Relaxed structures: Fe7Co

In Fe7Co, every Co atom was replaced by Pd or Pt. Each began in the structure of Fe7Co, and the atoms and the lattice relaxed within its symmetry.

Fe7Pt (Im-3m), spin-polarized, relaxed in LAK (VASP):
{"group": "Im-3m", "cell": {"a": 5.939}, "sites": [["Fe", "6b", 0, 0, 0.5], ["Fe", "8c", 0.25, 0.25, 0.25], ["Pt", "2a", 0, 0, 0]]}

Fe7Pt (Im-3m), held on the lattice of Fe7Co, spin-polarized, relaxed in LDA (VASP):
{"group": "Im-3m", "cell": {"a": 5.51}, "sites": [["Fe", "6b", 0, 0, 0.5], ["Fe", "8c", 0.25, 0.25, 0.25], ["Pt", "2a", 0, 0, 0]]}

Fe7Pt (Im-3m), held on the lattice of Fe7Co, spin-polarized, relaxed in LAK (VASP) (doubtful):
{"group": "Im-3m", "cell": {"a": 5.839}, "sites": [["Fe", "6b", 0, 0, 0.5], ["Fe", "8c", 0.25, 0.25, 0.25], ["Pt", "2a", 0, 0, 0]]}
